Relaxed structures from a DFT study of interstitial Ru in HfO2 (P21/c)

They can include metastable forms and reference structures, such as a clean host or a free molecule. Learned potentials proposed many of the starting structures, and made any amorphous part.

A periodic cell (Hf24O48Ru, charge +2), relaxed in r2SCAN:
73
Lattice="5.9776 -5.1817 -5.2301 5.9776 5.1817 -5.2301 3.3847 0 10.4407" pbc="T T T"
O 8.52 0.969 -7.179
Hf 10.231 -0.164 -6.987
Hf 7.303 2.363 -6.369
Hf 7.299 -2.79 -6.315
O 8.939 -1.472 -5.91
O 10.815 1.337 -5.517
O 6.194 -1.276 -5.099
O 6.239 3.9 -5.121
O 11.229 -1.187 -5.047
O 8.107 -3.549 -4.507
Ru 9.556 0.057 -4.546
O 8.122 1.563 -4.45
Hf 9.804 -2.541 -4.097
Hf 6.767 0.16 -3.667
Hf 12.116 0.18 -3.661
O 8.43 -1.1 -3.297
O 10.32 1.212 -2.947
O 5.359 -3.862 -2.826
O 5.289 1.305 -2.741
O 10.878 -1.406 -2.451
O 5.749 -1.347 -2.485
O 5.799 3.807 -2.525
O 7.651 -4.289 -1.859
O 2.545 0.969 -1.855
O 7.63 0.862 -1.844
O 12.713 0.854 -1.813
Hf 9.337 -0.289 -1.479
Hf 4.186 -0.211 -1.53
Hf 14.484 -0.24 -1.514
Hf 6.475 -2.812 -1.123
Hf 6.474 2.331 -1.122
O 2.982 -1.66 -0.755
O 8.13 -1.71 -0.758
O 8.119 3.485 -0.781
O 9.997 1.245 -0.187
O 4.878 1.284 -0.133
O 10.451 -1.286 0.12
O 5.355 -1.226 0.105
O 7.176 -3.488 0.772
O 7.191 1.701 0.771
O 12.308 1.697 0.756
Hf 8.913 -2.405 1.097
Hf 3.819 -2.273 1.062
Hf 8.918 2.784 1.064
Hf 0.926 0.197 1.481
Hf 6.069 0.19 1.52
Hf 11.095 0.211 1.47
O 12.797 -0.928 1.736
O 2.593 -0.923 1.844
O 7.732 -0.916 1.823
O 7.765 4.26 1.837
O 9.549 -3.866 2.489
O 4.471 1.24 2.508
O 9.539 1.315 2.456
O 4.921 -1.407 2.718
O 10.052 -1.333 2.722
O 10.059 3.835 2.715
O 6.784 0.858 3.391
Hf 3.358 -0.24 3.714
Hf 8.486 -0.223 3.688
Hf 5.6 2.333 4.142
Hf 5.621 -2.79 4.157
O 7.289 -1.711 4.422
O 7.309 3.442 4.403
O 9.148 -3.923 5.063
O 4.004 1.238 5.11
O 9.157 1.251 5.09
O 4.496 -1.278 5.33
O 6.348 1.671 5.991
Hf 8.019 -2.38 6.297
Hf 8.044 2.772 6.267
Hf 5.143 0.216 6.74
O 6.835 -0.902 7.051

A periodic cell (Hf24O48Ru, charge +4, atomic moments summing to 1.9 μB), relaxed in r2SCAN:
73
Lattice="5.9776 -5.1817 -5.2301 5.9776 5.1817 -5.2301 3.3847 0 10.4407" pbc="T T T"
O 8.422 0.844 -7.01
Hf 10.097 -0.252 -6.72
O 8.968 -1.789 -6.036
O 10.853 1.195 -5.312
O 11.305 -1.348 -5.156
O 6.207 -1.202 -5.17
O 6.641 4.179 -5.238
O 7.968 -3.473 -4.371
O 8.093 1.782 -4.445
Hf 9.791 -2.36 -4.109
Hf 9.887 2.656 -4.14
Hf 6.964 0.245 -3.761
Hf 12.012 0.162 -3.71
Hf 6.572 -4.897 -3.514
O 8.638 -0.851 -3.472
O 5.337 1.325 -2.707
O 10.441 1.297 -2.721
O 5.158 -3.79 -2.645
O 5.924 -1.398 -2.606
O 10.936 -1.345 -2.511
O 5.747 3.85 -2.544
O 7.583 -4.371 -1.814
O 7.611 0.836 -1.835
O 12.732 0.848 -1.827
Hf 4.511 -0.292 -1.737
O 2.439 0.816 -1.732
Hf 14.457 -0.172 -1.589
Hf 9.341 -0.228 -1.528
Hf 6.539 2.43 -1.14
Hf 6.481 -2.824 -1.049
O 3.115 -1.715 -0.88
O 8.19 3.44 -0.911
O 8.199 -1.765 -0.835
O 9.949 1.25 -0.134
Ru 2.553 -0.004 -0.009
O 4.44 0.995 -0.013
O 5.431 -1.318 0.052
O 10.496 -1.257 0.093
O 7.029 1.726 0.724
O 7.2 -3.485 0.807
O 12.246 1.758 0.794
Hf 8.896 -2.365 1.067
Hf 8.882 2.767 1.051
Hf 5.988 0.165 1.549
Hf 11.104 0.22 1.487
O 2.666 -0.825 1.713
O 7.713 -0.854 1.786
O 12.835 -0.843 1.794
O 7.74 4.284 1.778
O 9.575 -3.841 2.497
O 4.419 1.349 2.537
O 9.51 1.338 2.47
O 4.892 -1.348 2.693
O 10.005 -1.304 2.681
O 10.048 3.826 2.653
O 6.728 0.89 3.412
Hf 3.406 -0.163 3.715
Hf 8.433 -0.169 3.669
Hf 5.571 -2.824 4.122
Hf 10.558 -2.663 4.1
Hf 5.586 2.408 4.139
Hf 10.654 2.353 4.069
O 7.268 -1.704 4.382
O 7.438 3.449 4.465
O 9.037 -3.871 5.137
O 4.033 1.253 5.113
O 9.14 1.34 5.115
O 4.458 -1.26 5.307
O 6.278 1.734 6.101
Hf 7.986 -2.365 6.238
Hf 7.93 2.744 6.33
Hf 5.084 0.156 6.706
O 6.884 -0.818 7.004

A periodic cell (Hf24O48Ru), relaxed in r2SCAN:
73
Lattice="5.9776 -5.1817 -5.2301 5.9776 5.1817 -5.2301 3.3847 0 10.4407" pbc="T T T"
O 8.451 0.86 -7.008
Hf 10.16 -0.221 -6.714
Hf 7.275 -2.812 -6.274
Hf 7.287 2.382 -6.309
O 9.011 -1.75 -6.023
O 10.847 1.258 -5.325
O 6.22 -1.249 -5.156
O 11.347 -1.244 -5.118
O 6.077 3.849 -5.085
O 8.076 1.764 -4.442
O 7.902 -3.284 -4.267
Hf 9.779 -2.4 -4.161
Hf 9.826 2.808 -4.17
Hf 6.948 0.215 -3.768
Hf 11.997 0.206 -3.707
Hf 6.689 -5.034 -3.633
O 8.67 -0.812 -3.469
O 5.378 1.322 -2.796
O 5.216 -3.83 -2.68
O 10.436 1.348 -2.737
O 5.896 -1.373 -2.573
O 10.918 -1.348 -2.515
O 5.734 3.828 -2.466
O 2.637 0.965 -1.879
O 7.574 -4.375 -1.784
O 7.635 0.849 -1.829
O 12.722 0.855 -1.808
Hf 4.425 -0.193 -1.667
Hf 9.354 -0.225 -1.543
Hf 14.431 -0.229 -1.521
Hf 6.469 -2.826 -1.094
Hf 6.513 2.39 -1.101
O 8.204 -1.761 -0.846
O 3.087 -1.701 -0.843
O 8.215 3.452 -0.811
O 5.038 1.28 -0.172
O 9.99 1.25 -0.134
O 5.449 -1.28 0.059
O 10.483 -1.262 0.105
Ru 2.63 0.161 0.063
O 7.195 -3.463 0.81
O 7.238 1.738 0.81
O 12.272 1.738 0.801
Hf 8.92 -2.387 1.078
Hf 8.929 2.81 1.086
Hf 6.038 0.219 1.486
Hf 11.12 0.213 1.51
O 7.746 -0.866 1.766
O 12.832 -0.868 1.803
O 7.753 4.318 1.799
O 2.54 -0.922 1.863
O 9.577 -3.872 2.519
O 4.438 1.324 2.486
O 9.561 1.341 2.481
O 10.038 -1.351 2.707
O 4.921 -1.321 2.685
O 10.067 3.855 2.735
O 6.75 0.86 3.388
Hf 3.364 -0.203 3.702
Hf 8.471 -0.221 3.67
Hf 5.578 -2.809 4.124
Hf 5.564 2.361 4.108
O 7.294 -1.728 4.384
O 7.249 3.443 4.39
O 9.013 -3.926 5.129
O 3.988 1.247 5.111
O 9.135 1.236 5.07
O 4.528 -1.25 5.331
O 6.297 1.686 5.989
Hf 8.041 -2.39 6.277
Hf 7.976 2.775 6.297
Hf 5.147 0.197 6.743
O 6.9 -0.863 6.999

A periodic cell (Hf24O48Ru, charge -2), relaxed in r2SCAN:
73
Lattice="5.9776 -5.1817 -5.2301 5.9776 5.1817 -5.2301 3.3847 0 10.4407" pbc="T T T"
O 8.493 0.9 -7.116
Hf 10.168 -0.285 -6.764
Hf 7.32 -2.857 -6.345
O 9.154 -2.004 -6.284
Hf 7.309 2.37 -6.309
O 10.833 1.282 -5.365
O 11.579 -1.357 -5.218
O 6.208 3.948 -5.16
O 6.195 -1.32 -5.138
O 8.054 -3.478 -4.491
Ru 9.22 0.302 -4.391
Hf 9.822 -2.322 -4.271
O 7.831 1.998 -4.299
Hf 6.808 0.154 -3.709
Hf 11.923 0.152 -3.713
O 8.378 -1.179 -3.274
O 5.317 -3.865 -2.742
O 5.249 1.323 -2.724
O 10.541 1.473 -2.631
O 5.827 3.823 -2.573
O 5.742 -1.363 -2.481
O 10.97 -1.355 -2.472
O 7.62 -4.305 -1.825
O 2.44 0.732 -1.798
O 7.617 0.803 -1.826
O 12.761 0.844 -1.811
Hf 9.346 -0.245 -1.597
Hf 14.439 -0.244 -1.569
Hf 4.218 -0.231 -1.522
Hf 6.47 2.354 -1.153
Hf 6.449 -2.82 -1.076
O 8.243 3.401 -0.89
O 3.074 -1.764 -0.808
O 8.149 -1.728 -0.766
O 4.911 1.215 -0.133
O 9.995 1.218 -0.111
O 5.38 -1.256 0.123
O 10.478 -1.298 0.1
O 7.182 -3.498 0.788
O 7.226 1.679 0.764
O 12.307 1.704 0.778
Hf 8.885 -2.39 1.07
Hf 3.789 -2.298 1.137
Hf 8.908 2.776 1.053
Hf 0.894 0.231 1.498
Hf 6.014 0.232 1.515
Hf 11.115 0.198 1.487
O 12.842 -0.875 1.733
O 7.724 -0.896 1.808
O 2.653 -0.761 1.783
O 7.739 4.267 1.78
O 9.557 -3.87 2.47
O 9.541 1.305 2.475
O 4.474 1.369 2.484
O 10.056 -1.35 2.707
O 4.945 -1.262 2.741
O 10.053 3.8 2.698
O 6.774 0.862 3.407
Hf 3.365 -0.192 3.683
Hf 8.484 -0.238 3.679
Hf 5.598 -2.801 4.148
Hf 5.579 2.356 4.129
O 7.303 -1.731 4.395
O 7.309 3.419 4.394
O 9.102 -3.945 5.082
O 4.007 1.238 5.1
O 9.093 1.225 5.071
O 4.513 -1.271 5.337
O 6.319 1.703 6.04
Hf 8.043 -2.409 6.299
Hf 8.058 2.8 6.29
Hf 5.154 0.186 6.735
O 6.873 -0.888 6.995

A periodic cell (Hf24O48Ru, charge -1, atomic moments summing to 1 μB), relaxed in r2SCAN:
73
Lattice="5.9776 -5.1817 -5.2301 5.9776 5.1817 -5.2301 3.3847 0 10.4407" pbc="T T T"
O 8.489 0.851 -7.042
Hf 10.24 -0.277 -6.795
Hf 7.316 -2.845 -6.333
Hf 7.3 2.374 -6.317
O 9.1 -1.883 -6.189
O 10.853 1.279 -5.397
O 11.575 -1.359 -5.231
O 6.21 3.957 -5.171
O 6.202 -1.291 -5.126
O 8.063 -3.482 -4.487
Ru 9.272 0.306 -4.377
O 7.824 1.995 -4.297
Hf 9.834 -2.343 -4.24
Hf 11.956 0.136 -3.735
Hf 6.787 0.17 -3.673
O 8.377 -1.174 -3.277
O 5.317 -3.864 -2.756
O 5.256 1.326 -2.722
O 10.433 1.393 -2.735
O 5.84 3.817 -2.581
O 5.742 -1.358 -2.482
O 10.948 -1.362 -2.473
O 7.617 -4.312 -1.823
O 2.466 0.786 -1.81
O 7.616 0.784 -1.813
O 12.724 0.84 -1.832
Hf 14.442 -0.236 -1.572
Hf 9.335 -0.284 -1.549
Hf 4.216 -0.218 -1.526
Hf 6.453 -2.82 -1.084
Hf 6.485 2.349 -1.149
O 8.246 3.397 -0.891
O 3.062 -1.751 -0.815
O 8.149 -1.739 -0.755
O 4.906 1.231 -0.132
O 10.001 1.211 -0.135
O 10.472 -1.296 0.113
O 5.371 -1.244 0.116
O 7.178 -3.498 0.791
O 7.232 1.678 0.764
O 12.288 1.71 0.788
Hf 8.924 2.775 1.049
Hf 8.887 -2.401 1.088
Hf 3.778 -2.26 1.108
Hf 0.899 0.238 1.488
Hf 6.028 0.229 1.513
Hf 11.124 0.187 1.506
O 12.856 -0.877 1.748
O 7.725 -0.899 1.811
O 2.659 -0.751 1.778
O 7.744 4.261 1.777
O 9.551 -3.876 2.475
O 4.479 1.349 2.487
O 9.558 1.307 2.473
O 10.051 -1.355 2.714
O 4.939 -1.308 2.73
O 10.054 3.813 2.697
O 6.774 0.857 3.407
Hf 3.369 -0.195 3.688
Hf 8.478 -0.243 3.684
Hf 5.583 -2.825 4.123
Hf 5.586 2.35 4.133
O 7.291 -1.745 4.396
O 7.305 3.431 4.392
O 9.1 -3.932 5.077
O 4.009 1.237 5.104
O 9.098 1.229 5.073
O 4.518 -1.274 5.33
O 6.326 1.708 6.031
Hf 8.029 -2.401 6.291
Hf 8.063 2.8 6.274
Hf 5.155 0.191 6.731
O 6.872 -0.88 6.998

A periodic cell (Hf24O48Ru, charge +1, atomic moments summing to 1 μB), relaxed in r2SCAN:
73
Lattice="5.9776 -5.1817 -5.2301 5.9776 5.1817 -5.2301 3.3847 0 10.4407" pbc="T T T"
O 8.443 0.84 -7.019
Hf 10.148 -0.221 -6.709
Hf 7.277 -2.778 -6.3
Hf 7.278 2.351 -6.341
O 9.011 -1.744 -6.01
O 10.854 1.247 -5.315
O 6.232 -1.247 -5.157
O 11.347 -1.252 -5.107
O 6.196 3.91 -5.095
O 8.077 1.746 -4.456
O 7.985 -3.389 -4.329
Hf 9.817 2.777 -4.168
Hf 9.81 -2.35 -4.125
Hf 6.942 0.221 -3.763
Hf 12.01 0.214 -3.698
Hf 6.68 -4.988 -3.552
O 8.651 -0.831 -3.453
O 5.372 1.336 -2.783
O 5.216 -3.815 -2.666
O 10.433 1.341 -2.731
O 5.896 -1.373 -2.578
O 10.922 -1.342 -2.505
O 5.738 3.842 -2.459
O 2.616 0.94 -1.875
O 7.581 -4.352 -1.77
O 7.616 0.848 -1.819
O 12.732 0.857 -1.804
Hf 4.433 -0.2 -1.698
Hf 9.346 -0.214 -1.527
Hf 14.449 -0.213 -1.531
Hf 6.462 -2.803 -1.066
Hf 6.484 2.382 -1.083
O 3.117 -1.774 -0.896
O 8.199 -1.751 -0.832
O 8.183 3.453 -0.817
O 4.903 1.267 -0.141
O 9.983 1.256 -0.131
Ru 2.575 0.014 -0.001
O 5.43 -1.27 0.059
O 10.489 -1.258 0.103
O 7.196 -3.452 0.821
O 7.191 1.738 0.801
O 12.278 1.741 0.797
Hf 8.92 -2.376 1.079
Hf 8.914 2.807 1.078
Hf 6.022 0.21 1.502
Hf 11.126 0.212 1.499
O 7.742 -0.858 1.771
O 12.851 -0.857 1.795
O 7.756 4.319 1.8
O 2.524 -0.933 1.86
O 9.583 -3.863 2.515
O 4.418 1.324 2.481
O 9.552 1.339 2.475
O 4.913 -1.322 2.685
O 10.04 -1.343 2.703
O 10.076 3.856 2.724
O 6.739 0.861 3.396
Hf 3.367 -0.208 3.709
Hf 8.463 -0.215 3.667
Hf 5.576 -2.809 4.123
Hf 5.579 2.37 4.122
O 7.298 -1.73 4.38
O 7.299 3.444 4.399
O 9.067 -3.916 5.138
O 4.008 1.25 5.11
O 9.128 1.251 5.074
O 4.507 -1.253 5.323
O 6.314 1.717 6.011
Hf 8.036 -2.383 6.263
Hf 8.008 2.797 6.283
Hf 5.148 0.206 6.724
O 6.909 -0.844 6.976

A periodic cell (Hf24O48Ru, charge +3, atomic moments summing to 1 μB), relaxed in r2SCAN:
73
Lattice="5.9776 -5.1817 -5.2301 5.9776 5.1817 -5.2301 3.3847 0 10.4407" pbc="T T T"
O 8.425 0.841 -7.02
Hf 10.11 -0.239 -6.721
O 8.976 -1.769 -6.029
O 10.846 1.209 -5.31
O 6.214 -1.216 -5.172
O 6.597 4.138 -5.226
O 11.312 -1.33 -5.146
O 8.084 1.762 -4.453
O 7.972 -3.446 -4.361
Hf 9.788 -2.359 -4.112
Hf 9.848 2.708 -4.146
Hf 6.95 0.233 -3.761
Hf 12.004 0.182 -3.709
Hf 6.632 -4.93 -3.511
O 8.636 -0.848 -3.461
O 5.183 -3.801 -2.65
O 5.348 1.329 -2.726
O 10.431 1.318 -2.726
O 5.9 -1.387 -2.601
O 10.932 -1.341 -2.51
O 5.735 3.845 -2.525
O 7.582 -4.355 -1.778
O 7.607 0.839 -1.827
O 12.726 0.842 -1.82
O 2.533 0.859 -1.804
Hf 4.45 -0.259 -1.739
Hf 14.463 -0.177 -1.582
Hf 9.337 -0.224 -1.529
Hf 6.46 -2.809 -1.052
Hf 6.518 2.416 -1.127
O 3.111 -1.742 -0.89
O 8.175 3.434 -0.889
O 8.193 -1.757 -0.831
O 9.949 1.251 -0.132
Ru 2.553 -0.004 -0.009
O 4.485 1.037 -0.024
O 5.421 -1.304 0.055
O 10.496 -1.257 0.092
O 7.04 1.731 0.741
O 7.191 -3.468 0.818
O 12.252 1.75 0.79
Hf 8.897 -2.367 1.068
Hf 8.881 2.775 1.056
Hf 5.982 0.17 1.542
Hf 11.108 0.216 1.488
O 2.571 -0.868 1.785
O 7.719 -0.849 1.779
O 12.838 -0.846 1.787
O 7.737 4.294 1.776
O 9.573 -3.853 2.501
O 4.413 1.345 2.536
O 9.513 1.334 2.469
O 4.894 -1.335 2.689
O 10.014 -1.325 2.685
O 10.053 3.829 2.654
O 6.73 0.881 3.413
Hf 3.388 -0.175 3.713
Hf 8.442 -0.189 3.668
Hf 5.57 -2.822 4.122
Hf 10.597 -2.715 4.106
Hf 5.587 2.4 4.133
Hf 10.657 2.352 4.072
O 7.277 -1.721 4.371
O 7.427 3.444 4.449
O 9.047 -3.885 5.135
O 4.033 1.253 5.115
O 9.133 1.323 5.104
O 4.458 -1.26 5.305
O 6.293 1.74 6.078
Hf 8.007 -2.379 6.242
Hf 7.95 2.758 6.317
Hf 5.102 0.168 6.708
O 6.885 -0.833 6.968

A periodic cell (Hf24O48Ru, charge +6), relaxed in r2SCAN:
73
Lattice="5.9776 -5.1817 -5.2301 5.9776 5.1817 -5.2301 3.3847 0 10.4407" pbc="T T T"
O 8.405 0.829 -6.976
Hf 10.073 -0.273 -6.712
O 8.958 -1.857 -6.049
O 10.869 1.179 -5.314
O 6.701 4.227 -5.251
O 11.293 -1.367 -5.173
O 6.191 -1.186 -5.167
O 7.967 -3.525 -4.361
O 8.103 1.85 -4.432
Hf 9.94 2.609 -4.152
Hf 9.805 -2.359 -4.099
Hf 6.987 0.266 -3.77
Hf 12.023 0.142 -3.714
Hf 6.46 -4.858 -3.537
O 8.655 -0.837 -3.505
O 5.326 1.319 -2.68
O 10.456 1.288 -2.725
O 5.107 -3.772 -2.624
O 5.976 -1.416 -2.627
O 5.757 3.856 -2.57
O 10.94 -1.346 -2.513
O 7.596 -4.385 -1.906
O 7.613 0.834 -1.849
O 12.746 0.874 -1.847
Hf 4.622 -0.33 -1.713
Hf 14.434 -0.171 -1.601
O 2.336 0.748 -1.637
Hf 9.346 -0.226 -1.529
Hf 6.563 2.451 -1.161
Hf 6.521 -2.847 -1.055
O 3.115 -1.663 -0.889
O 8.204 3.459 -0.936
O 8.215 -1.772 -0.842
O 9.946 1.251 -0.141
O 5.463 -1.341 0.041
Ru 2.553 -0.003 -0.009
O 4.382 0.948 0.001
O 10.499 -1.257 0.1
O 7.017 1.72 0.699
O 7.239 -3.533 0.767
O 12.23 1.764 0.801
Hf 8.874 2.749 1.045
Hf 8.904 -2.364 1.064
Hf 11.1 0.218 1.488
O 2.768 -0.756 1.618
Hf 6.011 0.164 1.56
O 7.699 -0.881 1.806
O 12.833 -0.841 1.808
O 7.739 4.264 1.787
O 9.601 -3.846 2.504
O 4.418 1.345 2.53
O 9.505 1.339 2.472
O 4.866 -1.342 2.685
O 9.989 -1.295 2.685
O 10.049 3.829 2.66
O 6.729 0.911 3.402
Hf 3.425 -0.141 3.735
Hf 8.423 -0.149 3.674
Hf 5.564 -2.825 4.125
Hf 10.506 -2.616 4.111
Hf 5.594 2.427 4.144
Hf 10.64 2.352 4.058
O 7.229 -1.655 4.423
O 7.451 3.455 4.491
O 9.005 -3.848 5.148
O 4.039 1.256 5.112
O 9.152 1.359 5.131
O 4.452 -1.263 5.309
O 6.264 1.715 6.125
Hf 7.946 -2.342 6.244
Hf 7.905 2.723 6.35
Hf 5.066 0.134 6.685
O 6.872 -0.805 7.096

A periodic cell (Hf24O48Ru, charge +5, atomic moments summing to 0.9 μB), relaxed in r2SCAN:
73
Lattice="5.9776 -5.1817 -5.2301 5.9776 5.1817 -5.2301 3.3847 0 10.4407" pbc="T T T"
O 8.414 0.841 -6.995
Hf 10.084 -0.26 -6.717
O 8.96 -1.823 -6.041
O 10.857 1.192 -5.314
O 11.3 -1.352 -5.163
O 6.203 -1.199 -5.168
O 6.654 4.195 -5.247
O 7.985 -3.51 -4.37
O 8.101 1.815 -4.441
Hf 9.806 -2.358 -4.103
Hf 9.918 2.634 -4.142
Hf 6.976 0.253 -3.765
Hf 12.02 0.156 -3.712
Hf 6.52 -4.892 -3.529
O 8.646 -0.849 -3.486
O 5.338 1.322 -2.7
O 10.449 1.293 -2.723
O 5.139 -3.786 -2.636
O 5.944 -1.403 -2.615
O 5.745 3.852 -2.551
O 10.94 -1.345 -2.512
O 7.598 -4.37 -1.868
O 7.614 0.837 -1.841
O 12.742 0.863 -1.837
Hf 4.562 -0.297 -1.722
O 2.43 0.791 -1.683
Hf 14.449 -0.173 -1.594
Hf 9.344 -0.227 -1.528
Hf 6.499 -2.833 -1.058
Hf 6.551 2.439 -1.149
O 3.097 -1.679 -0.88
O 8.195 3.453 -0.922
O 8.204 -1.766 -0.839
O 9.949 1.251 -0.136
O 5.439 -1.329 0.043
Ru 2.553 -0.004 -0.009
O 4.428 0.979 -0.003
O 10.496 -1.258 0.096
O 7.025 1.725 0.715
O 7.217 -3.508 0.782
O 12.241 1.758 0.798
Hf 8.879 2.759 1.049
Hf 8.897 -2.364 1.064
Hf 11.102 0.219 1.487
Hf 5.996 0.166 1.553
O 2.674 -0.799 1.664
O 7.703 -0.87 1.796
O 12.832 -0.844 1.8
O 7.741 4.277 1.782
O 9.592 -3.842 2.502
O 4.418 1.347 2.535
O 9.505 1.338 2.471
O 4.876 -1.346 2.688
O 9.996 -1.3 2.683
O 10.049 3.828 2.654
O 6.727 0.898 3.408
Hf 3.418 -0.153 3.725
Hf 8.425 -0.162 3.671
Hf 5.57 -2.825 4.125
Hf 10.527 -2.641 4.101
Hf 5.589 2.416 4.141
Hf 10.64 2.351 4.062
O 7.25 -1.681 4.408
O 7.442 3.449 4.475
O 9.029 -3.86 5.146
O 4.035 1.253 5.113
O 9.146 1.345 5.122
O 4.456 -1.26 5.308
O 6.273 1.722 6.112
Hf 7.968 -2.356 6.247
Hf 7.917 2.735 6.338
Hf 5.072 0.146 6.695
O 6.87 -0.819 7.058

A periodic cell (Hf48O96Ru, charge +2), relaxed in r2SCAN:
145
Lattice="-4.249 10.3634 -5.2171 -4.249 -10.3634 -5.2171 -6.8419 0 10.4537" pbc="T T T"
Hf -7.611 0.218 -8.911
O -8.692 -1.329 -7.719
O -6.872 -4.308 -7.026
O -6.844 0.905 -7.045
Hf -10.26 -0.213 -6.756
Hf -8.05 -2.808 -6.315
Hf -8.05 2.369 -6.302
O -6.337 -1.712 -6.022
O -6.361 3.484 -5.968
O -4.47 6.447 -5.399
O -4.487 -9.09 -5.349
O -4.476 -3.923 -5.341
O -4.496 1.249 -5.328
O -9.611 1.256 -5.346
O -9.131 -1.254 -5.106
O -7.261 6.878 -4.463
O -7.307 -3.46 -4.428
O -7.302 1.704 -4.426
Hf -5.615 -7.566 -4.137
Hf -10.688 -2.361 -4.13
Hf -5.602 -2.365 -4.146
Hf -5.586 2.794 -4.11
Hf -5.575 7.995 -4.147
Hf -8.427 5.395 -3.752
Hf -8.483 -4.96 -3.708
Hf -3.481 -5.002 -3.66
Hf -8.471 0.211 -3.706
Hf -3.381 0.218 -3.697
Hf -3.355 5.4 -3.696
O -6.768 -6.045 -3.429
O -11.895 -0.89 -3.379
O -6.76 -0.868 -3.412
O -6.76 4.284 -3.39
O -4.927 6.515 -2.752
O -4.925 -9.031 -2.736
O -10.065 -3.848 -2.729
O -4.952 -3.845 -2.748
O -10.035 1.324 -2.733
O -4.932 1.328 -2.72
O -4.484 -6.513 -2.486
O -9.565 -1.326 -2.5
O -4.448 -1.336 -2.507
O -9.555 3.829 -2.512
O -4.451 3.848 -2.481
O -2.608 -4.309 -1.851
O -7.746 -4.302 -1.83
O -7.721 0.897 -1.816
O -2.62 0.873 -1.811
O -12.788 0.983 -1.832
O -7.717 6.077 -1.848
Hf -6.049 -5.397 -1.523
Hf -11.119 -0.196 -1.532
Hf -6.004 -0.218 -1.531
Hf -6.014 4.967 -1.524
Hf -8.91 -2.802 -1.103
Hf -3.775 -2.808 -1.114
Hf -8.88 2.36 -1.102
Hf -3.796 2.375 -1.093
Hf -8.862 7.573 -1.13
O -7.192 -6.91 -0.82
O -12.32 -1.661 -0.762
O -7.204 -1.698 -0.819
O -2.071 -1.705 -0.808
O -7.232 3.51 -0.768
O -2.089 3.458 -0.812
O -7.191 8.665 -0.794
O -5.337 -3.921 -0.169
O -10.49 -3.907 -0.114
O -10.478 1.292 -0.115
O -5.375 1.257 -0.118
O -5.369 6.445 -0.128
O -9.998 -6.432 0.109
O -4.885 -6.442 0.107
O -4.876 -1.259 0.097
O -9.991 -1.237 0.115
O -4.891 3.921 0.116
O -10.092 4.006 0.206
O -8.143 -3.488 0.738
Ru -11.763 5.26 0.696
O -8.134 -8.672 0.763
O -13.276 -3.437 0.829
O -13.242 1.665 0.755
O -8.166 1.719 0.79
O -3.059 1.708 0.793
O -8.161 6.895 0.775
Hf -6.444 -2.373 1.037
Hf -6.43 -7.579 1.056
Hf -11.555 -2.346 1.109
Hf -6.423 2.786 1.084
Hf -11.532 2.662 1.153
Hf -9.377 -4.934 1.488
Hf -9.3 0.199 1.533
Hf -4.224 0.203 1.513
Hf -9.208 5.395 1.583
O -7.672 -6.098 1.75
O -12.74 -0.873 1.842
O -7.621 -0.898 1.818
O -2.514 -0.892 1.801
O -12.893 4.11 1.939
O -7.606 4.261 1.868
O -11 6.428 2.289
O -5.746 -3.853 2.38
O -10.933 -3.842 2.497
O -10.881 1.275 2.527
O -5.792 1.322 2.489
O -10.424 -6.5 2.734
O -10.418 -1.343 2.732
O -5.309 -1.341 2.714
O -5.303 3.844 2.73
O -10.431 9 2.734
O -10.462 3.801 2.809
O -8.56 -4.188 3.271
O -8.563 0.893 3.403
O -3.476 0.87 3.388
O -8.614 6.075 3.434
Hf -6.85 -5.32 3.457
Hf -12.009 -5.401 3.707
Hf -11.998 -0.224 3.719
Hf -6.864 -0.205 3.692
Hf -6.848 4.948 3.729
Hf -12.006 4.915 3.774
Hf -9.79 -2.804 4.103
Hf -4.652 2.363 4.117
Hf -9.787 -7.958 4.154
Hf -9.752 2.357 4.172
Hf -9.733 7.604 4.192
O -8.136 -6.639 4.545
O -8.098 -1.663 4.458
O -8.072 3.488 4.453
O -6.254 -3.829 4.933
O -6.226 1.278 5.107
O -10.847 -1.276 5.347
O -5.733 -1.213 5.333
O -10.851 9.12 5.348
O -10.89 -6.447 5.356
O -10.879 3.922 5.386
O -8.953 -3.601 6.003
O -9.017 1.707 6.048
Hf -7.286 -2.241 6.286
Hf -7.312 2.811 6.319
Hf -5.067 0.261 6.748
O -8.492 4.313 7.041
O -8.51 -0.877 7.05
O -6.645 1.334 7.729
Hf -7.751 -0.202 8.932
